Relaxed structures: LiO

In LiO, every Li atom was replaced by Na or K. Each began in the structure of LiO, and the atoms and the lattice relaxed within its symmetry.

LiO (P42/mnm), relaxed in WC (ABINIT):
{"group": "P4_2/mnm", "cell": {"a": 4.747, "c": 3.452}, "sites": [["Li", "4f", 0.2349, 0.2349, 0], ["O", "4g", 0.1121, 0.1121, 0.5]]}

LiO (P42/mnm), relaxed in MS2 (VASP):
{"group": "P4_2/mnm", "cell": {"a": 4.705, "c": 3.461}, "sites": [["Li", "4f", 0.2362, 0.2362, 0], ["O", "4g", 0.1166, 0.1166, 0.5]]}

LiO (P42/mnm), relaxed in BLYP (SIESTA):
{"group": "P4_2/mnm", "cell": {"a": 4.881, "c": 3.545}, "sites": [["Li", "4f", 0.2348, 0.2348, 0], ["O", "4g", 0.1138, 0.1138, 0.5]]}

NaO (P42/mnm), unstable to distortion according to a learned potential, relaxed in r2SCAN (VASP):
{"group": "P4_2/mnm", "cell": {"a": 5.189, "c": 4.26}, "sites": [["Na", "4f", 0.211, 0.211, 0], ["O", "4g", 0.1053, 0.1053, 0.5]]}

NaO (P42/mnm), unstable to distortion according to a learned potential, relaxed in WC (ABINIT):
{"group": "P4_2/mnm", "cell": {"a": 5.446, "c": 4.171}, "sites": [["Na", "4f", 0.2188, 0.2188, 0], ["O", "4g", 0.0988, 0.0988, 0.5]]}

NaO (P42/mnm), unstable to distortion according to a learned potential, relaxed in BLYP (SIESTA):
{"group": "P4_2/mnm", "cell": {"a": 5.566, "c": 4.219}, "sites": [["Na", "4f", 0.2213, 0.2213, 0], ["O", "4g", 0.1011, 0.1011, 0.5]]}

KO (P42/mnm), unstable to distortion according to a learned potential, relaxed in HSE06 (VASP) (doubtful: two programs disagree under PBEsol):
{"group": "P4_2/mnm", "cell": {"a": 5.934, "c": 4.932}, "sites": [["K", "4f", 0.2065, 0.2065, 0], ["O", "4g", 0.0897, 0.0897, 0.5]]}

KO (P42/mnm), unstable to distortion according to a learned potential, relaxed in PBEsol (VASP) (doubtful: two programs disagree under PBEsol):
{"group": "P4_2/mnm", "cell": {"a": 5.839, "c": 4.92}, "sites": [["K", "4f", 0.205, 0.205, 0], ["O", "4g", 0.092, 0.092, 0.5]]}

KO (P42/mnm), unstable to distortion according to a learned potential, relaxed in r2SCAN (VASP) (doubtful: two programs disagree under PBEsol):
{"group": "P4_2/mnm", "cell": {"a": 5.64, "c": 5.091}, "sites": [["K", "4f", 0.1958, 0.1958, 0], ["O", "4g", 0.0965, 0.0965, 0.5]]}

KO (P42/mnm), unstable to distortion according to a learned potential, relaxed in WC (ABINIT):
{"group": "P4_2/mnm", "cell": {"a": 5.984, "c": 4.843}, "sites": [["K", "4f", 0.2105, 0.2105, 0], ["O", "4g", 0.0893, 0.0893, 0.5]]}

KO (P42/mnm), unstable to distortion according to a learned potential, relaxed in MS2 (VASP):
{"group": "P4_2/mnm", "cell": {"a": 5.753, "c": 5.06}, "sites": [["K", "4f", 0.1998, 0.1998, 0], ["O", "4g", 0.0967, 0.0967, 0.5]]}

KO (P42/mnm), unstable to distortion according to a learned potential, relaxed in BLYP (SIESTA):
{"group": "P4_2/mnm", "cell": {"a": 6.142, "c": 4.953}, "sites": [["K", "4f", 0.2109, 0.2109, 0], ["O", "4g", 0.0913, 0.0913, 0.5]]}
